Relaxed structures: AuSn5Sb4

In AuSn5Sb4, every Au atom was replaced by Cu, Pd or Ag. Each began in the structure of AuSn5Sb4, and the atoms and the lattice relaxed within its symmetry.

AuSn5Sb4 (I4/mmm), relaxed in PBEsol (VASP):
{"group": "I4/mmm", "cell": {"a": 4.248, "c": 29.942}, "sites": [["Au", "2a", 0, 0, 0], ["Sb", "4e", 0, 0, 0.1964], ["Sb", "4e", 0, 0, 0.3979], ["Sn", "2b", 0, 0, 0.5], ["Sn", "4e", 0, 0, 0.0918], ["Sn", "4e", 0, 0, 0.2973]]}

CuSn5Sb4 (I4/mmm), unstable to distortion according to a learned potential, relaxed in PBEsol (VASP):
{"group": "I4/mmm", "cell": {"a": 4.216, "c": 29.801}, "sites": [["Cu", "2a", 0, 0, 0], ["Sb", "4e", 0, 0, 0.1932], ["Sb", "4e", 0, 0, 0.3967], ["Sn", "2b", 0, 0, 0.5], ["Sn", "4e", 0, 0, 0.0867], ["Sn", "4e", 0, 0, 0.2953]]}

PdSn5Sb4 (I4/mmm), unstable to distortion according to a learned potential, relaxed in PBEsol (VASP):
{"group": "I4/mmm", "cell": {"a": 4.182, "c": 30.24}, "sites": [["Pd", "2a", 0, 0, 0], ["Sb", "4e", 0, 0, 0.1926], ["Sb", "4e", 0, 0, 0.3955], ["Sn", "2b", 0, 0, 0.5], ["Sn", "4e", 0, 0, 0.0871], ["Sn", "4e", 0, 0, 0.2947]]}

AgSn5Sb4 (I4/mmm), relaxed in PBEsol (VASP):
{"group": "I4/mmm", "cell": {"a": 4.258, "c": 29.984}, "sites": [["Ag", "2a", 0, 0, 0], ["Sb", "4e", 0, 0, 0.1962], ["Sb", "4e", 0, 0, 0.3979], ["Sn", "2b", 0, 0, 0.5], ["Sn", "4e", 0, 0, 0.093], ["Sn", "4e", 0, 0, 0.2974]]}
